Relaxed structures: Y2InN

In Y2InN, a fraction x of the In atoms was replaced by Cr. Every composition used one cell of 12 atoms with 3 of these sites, and the atoms and the lattice relaxed.

Y2InN (C2/m), relaxed in PBEsol (our DFT code):
{"group": "C2/m", "cell": {"a": 6.036, "b": 3.487, "c": 8.055, "beta": 104.51}, "sites": [["In", "2a", 0, 0, 0], ["N", "2d", 0, 0.5, 0.5], ["Y", "4i", 0.2235, 0, 0.6694]]}

Y2InN (C2/m), relaxed in SOGGA (VASP):
{"group": "C2/m", "cell": {"a": 6.012, "b": 3.474, "c": 8.052, "beta": 104.46}, "sites": [["In", "2a", 0, 0, 0], ["N", "2d", 0, 0.5, 0.5], ["Y", "4i", 0.2234, 0, 0.6693]]}

Y2InN (C2/m), relaxed in r2SCAN (our DFT code):
{"group": "C2/m", "cell": {"a": 6.125, "b": 3.536, "c": 8.068, "beta": 104.62}, "sites": [["In", "2a", 0, 0, 0], ["N", "2d", 0, 0.5, 0.5], ["Y", "4i", 0.2237, 0, 0.6711]]}

Y2InN (C2/m), relaxed in HSE06 (our DFT code):
{"group": "C2/m", "cell": {"a": 6.108, "b": 3.527, "c": 8.079, "beta": 104.58}, "sites": [["In", "2a", 0, 0, 0], ["N", "2d", 0, 0.5, 0.5], ["Y", "4i", 0.2235, 0, 0.6703]]}

Y6CrIn2N3 (C2/m), spin-polarized, relaxed in SOGGA (VASP):
{"group": "C2/m", "cell": {"a": 5.957, "b": 10.321, "c": 8.05, "beta": 104.34}, "sites": [["Cr", "2a", 0, 0, 0], ["In", "4g", 0, 0.3344, 0], ["N", "2d", 0, 0.5, 0.5], ["N", "4h", 0, 0.1686, 0.5], ["Y", "4i", 0.2241, 0, 0.6697], ["Y", "8j", 0.2235, 0.3329, 0.671]]}

Y6CrIn2N3 (C2/m), spin-polarized, relaxed in r2SCAN (our DFT code):
{"group": "C2/m", "cell": {"a": 6.075, "b": 10.529, "c": 8.113, "beta": 104.53}, "sites": [["Cr", "2a", 0, 0, 0], ["In", "4g", 0, 0.3349, 0], ["N", "2d", 0, 0.5, 0.5], ["N", "4h", 0, 0.1686, 0.5], ["Y", "4i", 0.2247, 0, 0.6696], ["Y", "8j", 0.2236, 0.3327, 0.6716]]}

Y6CrIn2N3 (C2/m), spin-polarized, relaxed in HSE06 (our DFT code):
{"group": "C2/m", "cell": {"a": 6.067, "b": 10.519, "c": 8.132, "beta": 104.53}, "sites": [["Cr", "2a", 0, 0, 0], ["In", "4g", 0, 0.3352, 0], ["N", "2d", 0, 0.5, 0.5], ["N", "4h", 0, 0.1685, 0.5], ["Y", "4i", 0.2252, 0, 0.6679], ["Y", "8j", 0.2229, 0.3322, 0.6703]]}

Y6Cr2InN3 (C2/m), spin-polarized, not the ground state, relaxed in r2SCAN (our DFT code):
{"group": "C2/m", "cell": {"a": 6.022, "b": 10.416, "c": 8.147, "beta": 104.14}, "sites": [["Cr", "4g", 0, 0.1663, 0], ["In", "2b", 0, 0.5, 0], ["N", "2c", 0, 0, 0.5], ["N", "4h", 0, 0.3351, 0.5], ["Y", "4i", 0.2245, 0.5, 0.6718], ["Y", "8j", 0.2232, 0.1671, 0.6729]]}

Y6Cr2InN3 (C2/m), spin-polarized, not the ground state, relaxed in HSE06 (our DFT code):
{"group": "C2/m", "cell": {"a": 6.02, "b": 10.421, "c": 8.187, "beta": 104.18}, "sites": [["Cr", "4g", 0, 0.1675, 0], ["In", "2b", 0, 0.5, 0], ["N", "2c", 0, 0, 0.5], ["N", "4h", 0, 0.3354, 0.5], ["Y", "4i", 0.2245, 0.5, 0.6705], ["Y", "8j", 0.2233, 0.1671, 0.6709]]}

Y2CrN (C2/m), spin-polarized, relaxed in PBEsol (our DFT code):
{"group": "C2/m", "cell": {"a": 5.873, "b": 3.39, "c": 7.776, "beta": 104.57}, "sites": [["Cr", "2a", 0, 0, 0], ["N", "2d", 0, 0.5, 0.5], ["Y", "4i", 0.2275, 0, 0.6828]]}

Y2CrN (C2/m), spin-polarized, relaxed in HSE06 (our DFT code):
{"group": "C2/m", "cell": {"a": 5.986, "b": 3.456, "c": 8.305, "beta": 103.91}, "sites": [["Cr", "2a", 0, 0, 0], ["N", "2d", 0, 0.5, 0.5], ["Y", "4i", 0.2225, 0, 0.6674]]}
